WPdCu (Cmcm)

This crystal was derived from WPdNi (Cmcm) by replacing Ni by Cu.

Structure relaxed by r2SCAN in a DFT program. Relaxed separately: PBEsol and the machine-learned potential PET-OMat-S.

Computing times, on virtual CPUs of a shared AMD EPYC server
Method | k-points | One run
r2SCAN | 13×8×13 | 1.9 min on 1 CPU
PBEsol | 13×8×13 | 86 s on 1 CPU
r2SCAN (second run) | 13×8×13 | 76 s on 1 CPU
PET-OMat-S | n/a | under 1 s on 1 CPU
One run is the wall time to compute the 6-atom cell from scratch, at fixed geometry with those k-points, plus any analysis of its bands, orbitals and charges, which differs between methods.

The density of states is a broadened average over interpolated bands, and can be 20% or more from the value at the Fermi level itself.

data_WPdCu
_symmetry_space_group_name_H-M 'Cmcm'
_symmetry_Int_Tables_number 63
_cell_length_a 2.676
_cell_length_b 14.141
_cell_length_c 4.418
_cell_angle_alpha 90
_cell_angle_beta 90
_cell_angle_gamma 90
loop_
_atom_site_label
_atom_site_fract_x
_atom_site_fract_y
_atom_site_fract_z
Cu1 0 0.5495 0.25
Pd1 0 0.2139 0.25
W1 0 0.1109 0.75

Property | r2SCAN | PBEsol | PET-OMat-S
Formation energy (eV/atom) | 0.218 | 0.160 | 0.177
Volume per atom (Å³) | 13.93 | 13.74 | 14.28
Bulk modulus (GPa) | n/a | 243 | 208
Density of states at E_F (states/eV per atom) | 0.59 | 0.62 | n/a
Shear modulus (GPa) | n/a | 79 | 67
Debye temperature from elasticity (K) | n/a | 330 | 304
Highest phonon at Γ (cm⁻¹) | 235 | 240 | 228

It has no band gap in r2SCAN. The force field EAM has no result, as it relaxes the parent to another structure.

At 0 K, r2SCAN finds no imaginary vibration at the zone centre, though PET-OMat-S finds a vibration that is very soft or unstable. In r2SCAN it is unstable against its elements.